Computed properties of Cs6AgAuO2 (P-6m2)

This crystal was derived from Cs3AuO (P63/mmc) by replacing 50% of the Au by Ag in an ordered pattern.

Our DFT code relaxed the cell in r2SCAN, with our DFT code's soft PAW datasets, plane waves to 500 eV, Gaussian smearing of 0.02 eV. That geometry also served for the hybrid HSE06 (Quantum ESPRESSO). A copy was also relaxed with PBEsol (our DFT code).

Computing times, on virtual CPUs of a shared AMD EPYC server
Method | k-points | One run
r2SCAN (our DFT code) | 4×4×4 | 77 s on 1 CPU
PBEsol (our DFT code) | 4×4×4 | 46 s on 1 CPU
r2SCAN+D4 (our DFT code) | 4×4×4 | 52 s on 1 CPU
HSE06 (Quantum ESPRESSO) | 2×2×2 | not given
DD-r2SCANH (VASP) | 2×2×2 | not given
One run is the wall time to compute the 10-atom cell from scratch, at fixed geometry with those k-points, plus any analysis of its bands, orbitals and charges, which differs between methods. One run of DD-r2SCANH (VASP) leaves out the run for its permittivity.

data_Cs6AgAuO2
_symmetry_space_group_name_H-M 'P-6m2'
_symmetry_Int_Tables_number 187
_cell_length_a 7.962
_cell_length_b 7.962
_cell_length_c 7.117
_cell_angle_alpha 90
_cell_angle_beta 90
_cell_angle_gamma 120
loop_
_atom_site_label
_atom_site_fract_x
_atom_site_fract_y
_atom_site_fract_z
O1 0 0 0.2504
Cs1 0.3157 0.1579 0.5
Cs2 0.1575 0.3149 0
Ag1 0.3333 0.6667 0.5
Au1 0.6667 0.3333 0

At 0 K, r2SCAN finds a vibration that is very soft or unstable, though local-orbital PBEsol in the program CP2K finds no imaginary vibration at the zone centre.

Band gap (eV): r2SCAN gives 1.74, HSE06 gives 2.37, PBEsol gives 1.51
Formation energy (eV/atom): r2SCAN gives −0.768, PBEsol gives −0.674
Volume per atom (Å³): r2SCAN gives 39.08, PBEsol gives 37.01
Bulk modulus (GPa): PBEsol gives 9
Harmonic-mean electron mass (m_e): r2SCAN gives 0.596, PBEsol gives 0.509
Mean electronic permittivity: r2SCAN gives 4.50, PBEsol gives 5.14

In r2SCAN the valence edge is mainly O p. The hybrid DD-r2SCANH in the program VASP disagrees on the band gap, giving 3.06 eV.